Relaxed structures: CuInS2

A uniaxial stress strained CuInS2 along [110]. Positive strain is tensile. The atoms and the rest of the lattice relaxed, so that the only stress is the imposed one.

CuInS2 (I-42d), -0.75% uniaxial strain along [110], relaxed in PBEsol (GPAW):
{"group": "Fdd2", "cell": {"a": 7.702, "b": 7.76, "c": 11.115}, "sites": [["Cu", "8a", 0, 0, 0.9997], ["In", "8a", 0, 0, 0.4995], ["S", "16b", 0.0156, 0.2657, 0.3754]]}

CuInS2 (I-42d), +0.75% uniaxial strain along [110], relaxed in PBEsol (GPAW):
{"group": "Fdd2", "cell": {"a": 7.762, "b": 7.819, "c": 11.001}, "sites": [["Cu", "8a", 0, 0, 0.2497], ["In", "8a", 0, 0, 0.7495], ["S", "16b", 0.0154, 0.2655, 0.6254]]}

CuInS2 (I-42d), +1.5% uniaxial strain along [110], relaxed in PBEsol (GPAW):
{"group": "Fdd2", "cell": {"a": 7.764, "b": 7.877, "c": 10.943}, "sites": [["Cu", "8a", 0, 0, 0.2494], ["In", "8a", 0, 0, 0.749], ["S", "16b", 0.0152, 0.2654, 0.6258]]}

CuInS2 (I-42d), +1.5% uniaxial strain along [110], other dimensions held, relaxed in PBEsol (GPAW):
{"group": "Fdd2", "cell": {"a": 7.761, "b": 7.877, "c": 11.058}, "sites": [["Cu", "8a", 0, 0, 0.2494], ["In", "8a", 0, 0, 0.749], ["S", "16b", 0.0152, 0.2653, 0.6258]]}
